Computed properties of InB7N8 (Pmm2)

InB7N8 was built from AlB7N8 (Pmm2; itself made from BN by substitution) by replacing Al by In.

How was it computed?
VASP relaxed the cell in PBE+D3(BJ), with PBE PAW potentials (B, N, In_d), a 520 eV cutoff, Gaussian smearing of 0.1 eV.

Computing times, on virtual CPUs of a shared server
Method | k-points | One run
PBE+D3(BJ) (VASP) | 13×3×7 | 3 min on 2 CPUs
r2SCAN+rVV10 (VASP) | 13×3×7 | 7.1 min on 4 CPUs
One run is the wall time to compute the 16-atom cell from scratch, at fixed geometry with those k-points, plus any analysis of its bands, orbitals and charges, which differs between methods.

A machine-learned potential finds that this structure, once disturbed, distorts and gains at least 497 meV per atom. The density of states is a broadened average over interpolated bands, and can be 20% or more from the value at the Fermi level itself.

Where are the atoms?
The crystal is orthorhombic (Pmm2). Its primitive cell in POSCAR format:
InB7N8
1.0
2.6191 0 0
0 13.3204 0
0 0 4.7277
B N In
7 8 1
Direct
0 0.2493 0.9904
0 0.7507 0.9904
0 0 0.9997
0.5 0.2497 0.4924
0.5 0.5 0.5092
0.5 0.7503 0.4924
0.5 0 0.4997
0 0.5 0.4124
0.5 0.2502 0.1574
0 0 0.3335
0.5 0.7498 0.1574
0.5 0.5 0.7789
0 0.2491 0.6578
0.5 0 0.8335
0 0.7509 0.6578
0 0.5 0.0371

What does the calculation predict?
Property | PBE+D3(BJ)
Formation energy (eV/atom) | −0.491
Volume per atom (Å³) | 10.31
Density of states within 0.4 eV of E_F (states/eV per atom) | 0.05

It has no band gap in PBE+D3(BJ), and the states at the Fermi level are mainly N p and B p. Local-orbital LDA in the program CP2K disagrees on the formation energy, giving −0.744 eV/atom. The tight-binding model GFN1-xTB has no result, as it relaxes the crystal to another structure.